Computed properties of In3Al2GaP3As3 (P31m)

In3Al2GaP3As3 was modelled from InGaPAs (P3m1; itself made from GaAs by substitution) by replacing 66.7% of the Ga by Al in an ordered pattern.

How was it computed?
Our DFT code relaxed the cell in PBE, with our DFT code's soft PAW datasets, plane waves to 420 eV, Gaussian smearing of 0.02 eV. That geometry also served for the hybrid HSE06 (VASP). A copy was also relaxed with the machine-learned potential PET-OMat-S.

Computing times, on virtual CPUs of a shared Intel Xeon (Granite Rapids) server
Method | k-points | One run
PBE (our DFT code) | 4×4×4 | 70 s on 1 CPU
HSE06 (VASP) | 2×2×2 | not given
PET-OMat-S | n/a | 1 s on 1 CPU
One run is the wall time to compute the 12-atom cell from scratch, at fixed geometry with those k-points, plus any analysis of its bands, orbitals and charges, which differs between methods.

The formation energy's elemental references include orthorhombic P.

What does the calculation predict?
Band gap (eV): PBE gives 0.36, HSE06 gives 1.13
Formation energy (eV/atom): PBE gives −0.312, PET-OMat-S gives −0.308
Volume per atom (Å³): PBE gives 24.93, PET-OMat-S gives 25.00
Bulk modulus (GPa): PBE gives 61, PET-OMat-S gives 60

In PBE the gap is direct in this ordered cell; the valence edge is mainly As p. The tight-binding model GFN1-xTB has no result, as it failed a test of convergence.

What is known of its stability?
At 0 K, PBE finds no imaginary vibration at the zone centre.

Where are the atoms?
data_In3Al2GaP3As3
_symmetry_space_group_name_H-M 'P31m'
_symmetry_Int_Tables_number 157
_cell_length_a 7.12
_cell_length_b 7.12
_cell_length_c 6.814
_cell_angle_alpha 90
_cell_angle_beta 90
_cell_angle_gamma 120
loop_
_atom_site_label
_atom_site_fract_x
_atom_site_fract_y
_atom_site_fract_z
P1 0 0.3345 0.8895
Al1 0.3333 0.6667 0.9917
Ga1 0 0 0.9938
As1 0.3333 0.6667 0.3547
As2 0 0 0.3585
In1 0 0.3343 0.5102